Relaxed structures: SnSi3

Films of SnSi3 with (11-20) faces were cut to different thicknesses. Hydrogen caps every broken bond. Indices refer to the conventional cell of the ordered crystal (R3m). On the cubic axes of the simpler crystal in which Si and Sn aren't told apart, (11-20) is of the type {110}. The in-plane lattice was held at the bulk's, and all atoms relaxed.

The (11-20) surface of SnSi3 (R3m), 6.1 Å film, hydrogen-capped, relaxed in PBEsol (GPAW):
20
Lattice="7.0183 -0.0001 0 -2.32 6.5929 0 0 0 19.8305" pbc="T T F"
H -0.438 5.011 6.423
H 0.658 2.347 6.609
H 4.304 2.129 6.802
H 2.668 5.259 6.8
Si 1.31 1.709 7.811
Sn -1.168 5.749 7.803
Si 3.508 2.502 8.032
Si 3.431 4.872 8.046
Si 4.599 1.586 9.915
Sn 0.033 2.453 9.915
Si 0.101 5.016 9.915
Si 2.321 5.787 9.915
Si 3.508 2.502 11.799
Si 3.431 4.872 11.785
Si 1.31 1.709 12.02
Sn -1.168 5.749 12.027
H 4.304 2.129 13.028
H 2.668 5.259 13.031
H 0.658 2.347 13.222
H -0.438 5.011 13.407
